Mg4ZnSiAl4 (Pmmm)

Mg4ZnSiAl4 was built from Mg2GaAl2 (P2/m) by replacing Ga by Zn, then making a 1 + 1 superlattice of Zn and Si (001) planes (on the ordered crystal's own axes).

Method
PBEsol: plane-wave DFT (our DFT code), gave the structure
HSE06: hybrid DFT (our DFT code), relaxed for itself
PET-OMAD-S: machine-learned potential, relaxed for itself

Computing times, on virtual CPUs of a shared AMD EPYC server
Method | k-points | One run
PBEsol (our DFT code) | 11×7×2 | 32 s on 1 CPU
r2SCAN (GPAW) | 11×7×2 | not given
MS0 (VASP) | 11×7×2 | not given
HSE06 (our DFT code) | 10×7×2 | 96 s on 2 CPUs
PET-OMAD-S | n/a | under 1 s on 1 CPU
One run is the wall time to compute the 10-atom cell from scratch, at fixed geometry with those k-points, plus any analysis of its bands, orbitals and charges, which differs between methods.

PBEsol: This metal's shear constants change too much with the k-mesh or smearing to give. HSE06 tends to make a metal's bands too wide and its moments too large, so a GGA is often nearer to measurement. The density of states is a broadened average over interpolated bands, and can be 20% or more from the value at the Fermi level itself.

Properties
Property | PBEsol | HSE06 | PET-OMAD-S
Formation energy (eV/atom) | 0.034 | 0.051 | 0.034
Volume per atom (Å³) | 17.98 | 18.30 | 17.92
Density of states within 0.4 eV of E_F (states/eV per atom) | 0.37 | 0.31 | n/a

It has no band gap in PBEsol. It has none in HSE06 either. With 14×9×3 k-points in place of 11×7×2, PBEsol gives a density of states within 0.4 eV of E_F of 0.42 states/eV per atom.

Stability
At 0 K, PET-OMAD-S finds almost no stiffness against one strain. In PBEsol it is unstable against its elements.

Structure
The crystal is orthorhombic (Pmmm). Its primitive cell in fractional coordinates:
a, b, c = 2.944, 4.378, 13.944 Å; α, β, γ = 90°, 90°, 90°
Mg 0 0 0.6069
Mg 0 0.5 0.1062
Mg 0 0.5 0.8938
Mg 0 0 0.3931
Al 0.5 0 0.8059
Al 0.5 0.5 0.3034
Al 0.5 0.5 0.6966
Al 0.5 0 0.1941
Si 0.5 0 0
Zn 0.5 0.5 0.5